Computed properties of Hf2NbTiN4 (Pmm2)

This crystal was modelled from Hf2ZrTiN4 (Pmm2; itself made from HfN by substitution) by replacing Zr by Nb.

r2SCAN: meta-GGA DFT (our DFT code), gave the structure
PBEsol: plane-wave DFT (our DFT code), relaxed for itself
SevenNet-0: machine-learned potential, relaxed for itself

Computing times, on virtual CPUs of a shared AMD EPYC server
Method | k-points | One run
r2SCAN (our DFT code) | 12×9×6 | 1.8 min on 1 CPU
r2SCAN (VASP) | 12×9×6 | not given
PBEsol (our DFT code) | 12×9×6 | 51 s on 1 CPU
LAK (VASP) | 12×9×6 | not given
mBEEF (VASP) | 12×9×6 | not given
HSE06 (our DFT code) | 10×7×5 | 86 s on 4 CPUs
SevenNet-0 | n/a | under 1 s on 1 CPU
PBEsol+DMFT (w2dynamics) | 12×8×6 | not given
One run is the wall time to compute the 8-atom cell from scratch, at fixed geometry with those k-points, plus any analysis of its bands, orbitals and charges, which differs between methods. DMFT's k-points and times are for primitive cells, which can have fewer atoms, and one run covers its bands and all the iterations of its loop.

The density of states is a broadened average over interpolated bands, and can be 20% or more from the value at the Fermi level itself.

Property | r2SCAN | PBEsol | SevenNet-0
Formation energy (eV/atom) | −1.711 | −1.707 | −1.602
Volume per atom (Å³) | 10.93 | 10.72 | 11.10
Bulk modulus (GPa) | n/a | 290 | n/a
Density of states at E_F (states/eV per atom) | 0.35 | 0.35 | n/a
Shear modulus (GPa) | n/a | 165 | n/a
Debye temperature from elasticity (K) | n/a | 589 | n/a
Highest phonon at Γ (cm⁻¹) | n/a | 602 | 516

It has no band gap in r2SCAN, and the states at the Fermi level are mainly Ti d, Nb d and Hf d. It has none in HSE06 either. Dynamical mean-field theory (PBEsol+DMFT in w2dynamics; U = 3.1 eV and J = 0.48 eV on Nb d; U = 4.6 eV and J = 0.57 eV on Ti d; a static U of 6 eV on N p) describes the paramagnet at 600 K. Such results depend on U and J, and some true Mott insulators stay metals. The paramagnet is a Fermi liquid. It has a mass enhancement of 1.1 and no large unscreened d moment.

At 0 K, PBEsol finds an imaginary vibration in a supercell of 192 atoms, which may only come from too few k-points.

data_Hf2NbTiN4
_symmetry_space_group_name_H-M 'Pmm2'
_symmetry_Int_Tables_number 25
_cell_length_a 3.138
_cell_length_b 4.43
_cell_length_c 6.294
_cell_angle_alpha 90
_cell_angle_beta 90
_cell_angle_gamma 90
loop_
_atom_site_label
_atom_site_fract_x
_atom_site_fract_y
_atom_site_fract_z
N1 0 0.5 0.9938
N2 0.5 0 0.7471
N3 0 0.5 0.505
N4 0.5 0 0.2568
Ti1 0 0 0.4897
Nb1 0.5 0.5 0.2575
Hf1 0 0 0.009
Hf2 0.5 0.5 0.7411